Relaxed structures: Ge4Si

One point defect at a time was put into Ge4Si: Si vacancy; Ge vacancy (site 1 of 4); Ge vacancy (site 2 of 4). The perfect cell has 30 atoms. Its lattice was held, and the atoms relaxed.

Ge4Si (C2/m), relaxed in PBEsol (GPAW):
{"group": "C2/m", "cell": {"a": 13.199, "b": 3.991, "c": 9.752, "beta": 119.57}, "sites": [["Ge", "4i", 0.0014, 0, 0.1268], ["Ge", "4i", 0.1016, 0.5, 0.2804], ["Ge", "4i", 0.196, 0, 0.6687], ["Ge", "4i", 0.1999, 0, 0.9236], ["Si", "4i", 0.0968, 0.5, 0.5243]]}

A neutral Si vacancy in Ge4Si (C2/m), 30-atom cell, relaxed in PBEsol (GPAW):
29
Lattice="6.5997 -5.9868 -0.0048 6.5997 5.9868 -0.0048 -4.806 0 8.485" pbc="T T T"
Ge 3.633 -2.031 0.622
Ge 10.104 0 0.646
Ge 3.633 2.031 0.622
Ge 12.576 0 1.042
Ge 6.034 -1.922 1.173
Ge 6.034 1.922 1.173
Ge 6.607 -4.016 2.375
Ge 6.607 4.016 2.375
Ge 2.482 -1.974 2.813
Ge 6.292 0 2.847
Ge 8.878 0 2.848
Ge 2.482 1.974 2.813
Si 3.033 -3.998 4.042
Si 3.34 0 4.012
Si 3.033 3.998 4.042
Si 5.374 -3.973 4.447
Si 5.374 3.973 4.447
Ge 5.905 -1.797 5.459
Ge 5.905 1.797 5.459
Ge -0.572 0 5.662
Ge 1.908 0 6.032
Ge 1.733 -3.982 6.094
Ge 1.733 3.982 6.094
Ge 2.371 -1.966 7.448
Ge 8.986 0 7.369
Ge 2.371 1.966 7.448
Ge 4.823 -1.976 7.721
Ge 4.823 1.976 7.721
Ge -1.761 0 7.836

A neutral Ge vacancy (site 1 of 4) in Ge4Si (C2/m), 30-atom cell, spin-polarized, relaxed in PBEsol (GPAW):
29
Lattice="6.5997 -5.9868 -0.0048 6.5997 5.9868 -0.0048 -4.806 0 8.485" pbc="T T T"
Ge 10.197 0 0.628
Ge 3.569 -1.97 0.676
Ge 3.569 1.97 0.676
Ge 6.031 -1.972 0.956
Ge 6.031 1.972 0.956
Ge -0.555 0 1.087
Ge 6.615 -3.953 2.356
Ge 6.512 0 2.375
Ge 6.615 3.953 2.356
Ge 8.988 0 2.799
Ge 2.436 -1.96 2.901
Ge 2.436 1.96 2.901
Si 3.054 -4.021 4.058
Si 3.054 4.021 4.058
Si 2.882 0 4.332
Si 5.412 -4.011 4.461
Si 5.277 0 4.498
Si 5.412 4.011 4.461
Ge 5.975 -1.998 5.695
Ge -0.316 0 5.682
Ge 5.975 1.998 5.695
Ge 1.82 -3.922 6.131
Ge 1.82 3.922 6.131
Ge 2.301 -1.672 7.169
Ge 2.301 1.672 7.169
Ge -4.194 0 7.402
Ge 4.712 -1.988 7.83
Ge -1.736 0 7.77
Ge 4.712 1.988 7.83

A neutral Ge vacancy (site 2 of 4) in Ge4Si (C2/m), 30-atom cell, relaxed in PBEsol (GPAW):
29
Lattice="6.5997 -5.9868 -0.0048 6.5997 5.9868 -0.0048 -4.806 0 8.485" pbc="T T T"
Ge 10.035 -0.3 0.543
Ge 3.436 2.296 0.548
Ge 3.612 -1.996 0.686
Ge 6.084 -1.996 1.055
Ge 12.47 -0.015 1.132
Ge 5.871 2.011 1.136
Ge 6.563 3.991 2.433
Ge 6.524 -3.969 2.468
Ge 6.524 -0.022 2.468
Ge 8.981 -0.016 2.805
Ge 2.381 2.012 2.81
Ge 2.434 -1.996 2.876
Si 3.018 -4.022 4.092
Si 3.018 0.031 4.092
Si 2.922 3.991 4.123
Si 5.293 3.991 4.519
Si 5.329 -3.964 4.579
Si 5.329 -0.027 4.579
Ge -0.649 -0.024 5.769
Ge 5.951 2.019 5.764
Ge 5.7 -1.996 6.02
Ge 1.83 -3.957 6.201
Ge 1.83 -0.035 6.201
Ge 1.64 3.991 6.218
Ge 2.793 -1.996 7.485
Ge 8.934 -0.005 7.493
Ge 2.335 2 7.498
Ge -1.831 0.07 7.932
Ge 4.769 1.925 7.927
